Relaxed structures: Cd4AsSe2I

In Cd4AsSe2I, one Se atom in 8 was replaced by Cl, Sb or Te. All runs used one cell of 32 atoms, in which the atoms and the lattice relaxed.

Cd4AsSe2I (I-42m), relaxed in r2SCAN+D3(BJ)-ATM:
{"group": "I-42m", "cell": {"a": 6.251, "c": 12.569}, "sites": [["As", "2a", 0, 0, 0], ["Cd", "8i", 0.2176, 0.2176, 0.8669], ["I", "2b", 0, 0, 0.5], ["Se", "4d", 0, 0.5, 0.25]]}

Cl substituting for Se in Cd4AsSe2I (I-42m), 1 in 8, relaxed in r2SCAN:
{"group": "I-4", "cell": {"a": 8.944, "c": 25.263}, "sites": [["As", "8g", 0.2432, 0.7496, 0.1255], ["Cd", "8g", 0.0296, 0.7526, 0.1936], ["Cd", "8g", 0.033, 0.2662, 0.9393], ["Cd", "8g", 0.0337, 0.2458, 0.4411], ["Cd", "8g", 0.0373, 0.7475, 0.6915], ["Cl", "2a", 0, 0, 0], ["I", "8g", 0.2486, 0.2507, 0.6245], ["Se", "2b", 0, 0, 0.5], ["Se", "2c", 0, 0.5, 0.25], ["Se", "2d", 0, 0.5, 0.75], ["Se", "4e", 0, 0, 0.252], ["Se", "4f", 0, 0.5, 0.0027]]}

Cl substituting for Se in Cd4AsSe2I (I-42m), 1 in 8, relaxed in PBEsol:
{"group": "I-4", "cell": {"a": 8.852, "c": 25.048}, "sites": [["As", "8g", 0.2427, 0.7497, 0.1255], ["Cd", "8g", 0.0275, 0.7529, 0.1935], ["Cd", "8g", 0.0312, 0.2656, 0.9393], ["Cd", "8g", 0.0318, 0.2458, 0.4409], ["Cd", "8g", 0.0354, 0.7471, 0.691], ["Cl", "2a", 0, 0, 0], ["I", "8g", 0.2486, 0.2503, 0.6247], ["Se", "2b", 0, 0, 0.5], ["Se", "2c", 0, 0.5, 0.25], ["Se", "2d", 0, 0.5, 0.75], ["Se", "4e", 0, 0, 0.2523], ["Se", "4f", 0, 0.5, 0.0028]]}

Cl substituting for Se in Cd4AsSe2I (I-42m), 1 in 8, relaxed in r2SCAN+D3(BJ)-ATM:
{"group": "I-4", "cell": {"a": 8.898, "c": 25.143}, "sites": [["As", "8g", 0.2426, 0.7503, 0.1254], ["Cd", "8g", 0.0288, 0.7528, 0.1936], ["Cd", "8g", 0.0323, 0.2654, 0.9397], ["Cd", "8g", 0.0333, 0.2457, 0.4409], ["Cd", "8g", 0.0371, 0.7472, 0.6912], ["Cl", "2a", 0, 0, 0], ["I", "8g", 0.2485, 0.2506, 0.6245], ["Se", "2b", 0, 0, 0.5], ["Se", "2c", 0, 0.5, 0.25], ["Se", "2d", 0, 0.5, 0.75], ["Se", "4e", 0, 0, 0.2523], ["Se", "4f", 0, 0.5, 0.0029]]}

Sb substituting for Se in Cd4AsSe2I (I-42m), 1 in 8, relaxed in r2SCAN:
{"group": "I-4", "cell": {"a": 8.867, "c": 25.602}, "sites": [["As", "8g", 0.2424, 0.756, 0.6262], ["Cd", "8g", 0.0308, 0.755, 0.6945], ["Cd", "8g", 0.0323, 0.2511, 0.4423], ["Cd", "8g", 0.0345, 0.254, 0.9382], ["Cd", "8g", 0.035, 0.7457, 0.1901], ["I", "8g", 0.2474, 0.7522, 0.3731], ["Sb", "2a", 0, 0, 0], ["Se", "2b", 0, 0, 0.5], ["Se", "2c", 0, 0.5, 0.25], ["Se", "2d", 0, 0.5, 0.75], ["Se", "4e", 0, 0, 0.2459], ["Se", "4f", 0, 0.5, 0.501]]}

Sb substituting for Se in Cd4AsSe2I (I-42m), 1 in 8, relaxed in PBEsol:
{"group": "I-4", "cell": {"a": 8.775, "c": 25.4}, "sites": [["As", "8g", 0.2421, 0.756, 0.6261], ["Cd", "8g", 0.0292, 0.7553, 0.6944], ["Cd", "8g", 0.0302, 0.2512, 0.4422], ["Cd", "8g", 0.0323, 0.2543, 0.938], ["Cd", "8g", 0.0335, 0.7455, 0.1898], ["I", "8g", 0.2476, 0.2476, 0.6267], ["Sb", "2a", 0, 0, 0], ["Se", "2b", 0, 0, 0.5], ["Se", "2c", 0, 0.5, 0.25], ["Se", "2d", 0, 0.5, 0.75], ["Se", "4e", 0, 0, 0.2457], ["Se", "4f", 0, 0.5, 0.501]]}

Sb substituting for Se in Cd4AsSe2I (I-42m), 1 in 8, relaxed in r2SCAN+D3(BJ)-ATM:
{"group": "I-4", "cell": {"a": 8.817, "c": 25.52}, "sites": [["As", "8g", 0.2419, 0.7564, 0.6261], ["Cd", "8g", 0.0304, 0.7553, 0.6946], ["Cd", "8g", 0.0315, 0.2513, 0.4424], ["Cd", "8g", 0.0337, 0.254, 0.938], ["Cd", "8g", 0.0349, 0.7454, 0.1899], ["I", "8g", 0.2475, 0.7524, 0.3732], ["Sb", "2a", 0, 0, 0], ["Se", "2b", 0, 0, 0.5], ["Se", "2c", 0, 0.5, 0.25], ["Se", "2d", 0, 0.5, 0.75], ["Se", "4e", 0, 0, 0.2456], ["Se", "4f", 0, 0.5, 0.5011]]}

Te substituting for Se in Cd4AsSe2I (I-42m), 1 in 8, relaxed in r2SCAN:
{"group": "I-4", "cell": {"a": 8.927, "c": 25.333}, "sites": [["As", "8g", 0.2456, 0.7539, 0.6264], ["Cd", "8g", 0.0313, 0.7532, 0.6936], ["Cd", "8g", 0.0334, 0.7479, 0.1909], ["Cd", "8g", 0.0337, 0.2491, 0.4417], ["Cd", "8g", 0.0339, 0.2615, 0.9382], ["I", "8g", 0.248, 0.7515, 0.3739], ["Se", "2b", 0, 0, 0.5], ["Se", "2c", 0, 0.5, 0.25], ["Se", "2d", 0, 0.5, 0.75], ["Se", "4e", 0, 0, 0.2475], ["Se", "4f", 0, 0.5, 0.0006], ["Te", "2a", 0, 0, 0]]}

Te substituting for Se in Cd4AsSe2I (I-42m), 1 in 8, relaxed in PBEsol:
{"group": "I-4", "cell": {"a": 8.838, "c": 25.111}, "sites": [["As", "8g", 0.2456, 0.7538, 0.6264], ["Cd", "8g", 0.0295, 0.7532, 0.6934], ["Cd", "8g", 0.0316, 0.7479, 0.1907], ["Cd", "8g", 0.0319, 0.2491, 0.4415], ["Cd", "8g", 0.032, 0.2614, 0.9381], ["I", "8g", 0.248, 0.7514, 0.374], ["Se", "2b", 0, 0, 0.5], ["Se", "2c", 0, 0.5, 0.25], ["Se", "2d", 0, 0.5, 0.75], ["Se", "4e", 0, 0, 0.2475], ["Se", "4f", 0, 0.5, 0.0006], ["Te", "2a", 0, 0, 0]]}

Te substituting for Se in Cd4AsSe2I (I-42m), 1 in 8, relaxed in r2SCAN+D3(BJ)-ATM:
{"group": "I-4", "cell": {"a": 8.881, "c": 25.227}, "sites": [["As", "8g", 0.2453, 0.7541, 0.6264], ["Cd", "8g", 0.0308, 0.7534, 0.6937], ["Cd", "8g", 0.0329, 0.7477, 0.1908], ["Cd", "8g", 0.0331, 0.2491, 0.4417], ["Cd", "8g", 0.0334, 0.2615, 0.938], ["I", "8g", 0.2478, 0.7514, 0.3739], ["Se", "2b", 0, 0, 0.5], ["Se", "2c", 0, 0.5, 0.25], ["Se", "2d", 0, 0.5, 0.75], ["Se", "4e", 0, 0, 0.2473], ["Se", "4f", 0, 0.5, 0.0006], ["Te", "2a", 0, 0, 0]]}
